In3MnFe2O9 (Cmcm)

The starting structure is that of InMnO3 (Cmc21), with the Mn on one of its sites replaced by Fe.

Method
VASP relaxed the atoms and the lattice in PBE+U, with PBE PAW potentials (O, Mn_pv, Fe_pv, In_d), a 520 eV cutoff, Gaussian smearing of 0.05 eV, U = 3.9 eV on Mn d, U = 5.3 eV on Fe d and 5×5×2 k-points along the computed cell's own vectors. r2SCAN was run once at that geometry, with no U, from the same starting spins. The spins are collinear and spin–orbit coupling is left out, so no moment has an orbital part. An atom's moment is the part within a sphere round it, so the atoms' moments needn't add up to the cell's. In a test, such moments on V to Ni lay typically 0.2 to 0.4 μB from measured ordered moments. In a test, a search of spin orders like the one below ended with antiparallel spins for three in four known antiferromagnets, and with parallel ones for seven in eight ferromagnets.

Computing times, on virtual CPUs of a shared server
Method | k-points | Work | Runs | Total CPU time
PBE+U (VASP) | 5×5×2 | 1 cell of 30 atoms, relaxed | 6 | 5.6 h
r2SCAN (VASP) | 5×5×2 | 1 cell of 30 atoms, fixed geometry | 1 | 5.9 h
A total includes any relaxation, mostly from another method's geometry, and further runs for band edges, spin states, other properties or references, whose cells and meshes can differ.

The PBE+U formation energy is against the pure elements, each relaxed by the same method but with no U on Mn or Fe. It includes the fitted corrections of Wang et al. (2021) that the Materials Project uses: −0.687 eV for each O, −1.668 eV for each Mn and −2.256 eV for each Fe. In a test on known compounds, such values lay typically 0.05 eV per atom from measured enthalpies, and over 0.18 in one case of ten. It doesn't show whether the crystal is stable against other compounds.

Structure
The crystal is orthorhombic (Cmcm). Its 30-atom cell in extended XYZ format, in Å:
30
Lattice="5.1041 -2.9465 0 5.1041 2.9465 0 0 0 12.1979" pbc="T T T"
O 5.104 0.039 6.187
O 5.104 -0.039 0.088
O 8.449 -0.019 6.187
O 1.759 -0.019 6.187
O 1.759 0.019 0.088
O 8.449 0.019 0.088
O 5.104 -1.991 4.24
O 3.425 0.996 4.155
O 6.783 0.996 4.155
O 5.104 1.991 10.339
O 6.783 -0.996 10.254
O 3.425 -0.996 10.254
O 5.104 1.991 2.036
O 6.783 -0.996 2.121
O 3.425 -0.996 2.121
O 5.104 -1.991 8.135
O 3.425 0.996 8.22
O 6.783 0.996 8.22
Mn 5.104 1.985 0.088
Mn 5.104 -1.985 6.187
Fe 3.413 0.986 6.187
Fe 6.795 0.986 6.187
Fe 6.795 -0.986 0.088
Fe 3.413 -0.986 0.088
In 5.104 0 3.138
In 5.104 0 9.237
In 8.492 0 3.138
In 1.716 0 3.138
In 1.716 0 9.237
In 8.492 0 9.237

Spin moments in μB, in the same order of atoms:
PBE+U: −0.01 0.01 −0.01 0.00 0.00 0.01 0.04 0.05 −0.07 −0.04 0.07 −0.05 −0.04 0.07 −0.05 0.04 0.05 −0.07 3.86 −3.86 4.20 −4.23 4.23 −4.20 0.00 0.00 0.00 0.00 0.00 0.00
r2SCAN: −0.03 0.03 −0.03 −0.02 0.02 0.03 0.02 0.07 −0.08 −0.02 0.08 −0.07 −0.02 0.08 −0.07 0.02 0.07 −0.08 3.69 −3.69 3.95 −4.00 4.00 −3.95 0.00 0.00 0.00 0.00 0.00 0.00

Results
Property | Method and value
Net spin moment of the 30-atom cell | PBE+U gives 0.00 μB, r2SCAN gives 0.00 μB
Formation energy | PBE+U gives −1.897 eV/atom
Volume | PBE+U gives 12.23 Å³ per atom

In PBE+U the state given has antiparallel spins that cancel, and a gap at the computed k-points. Its spins started with sizes of 5 μB on Mn and 5 μB on Fe. The crystal was first relaxed from a start with parallel spins, and two other patterns of signs were then tried at that geometry. The lower lay 137 meV per atom of Fe or Mn below the first state, so it was relaxed in its turn and is the one given. The first had parallel spins, with a net moment of 28.00 μB for this cell. An order that wasn't tried may lie lower. The relaxation kept the symmetry of the atoms and their starting spins. Any distortions of under 0.02 Å were then averaged out. The crystal started in the space group Cmc21 and ended in Cmcm. That change may belong to this one state at 0 K, and need not be seen in a sample.